Relaxed structures: MnNi2In

In MnNi2In, a fraction x of the Mn atoms was replaced by Re. Every composition used one cell of 16 atoms with 4 of these sites, and the atoms and the lattice relaxed.

MnReNi4In2 (P4/mmm), spin-polarized, relaxed in PBE (VASP):
{"group": "P4/mmm", "cell": {"a": 4.403, "c": 5.832}, "sites": [["In", "1a", 0, 0, 0], ["In", "1d", 0.5, 0.5, 0.5], ["Mn", "1c", 0.5, 0.5, 0], ["Ni", "4i", 0, 0.5, 0.2658], ["Re", "1b", 0, 0, 0.5]]}

ReNi2In (Fm-3m), spin-polarized, relaxed in PBE (VASP):
{"group": "Fm-3m", "cell": {"a": 6.094}, "sites": [["In", "4a", 0, 0, 0], ["Ni", "8c", 0.25, 0.25, 0.25], ["Re", "4b", 0, 0, 0.5]]}
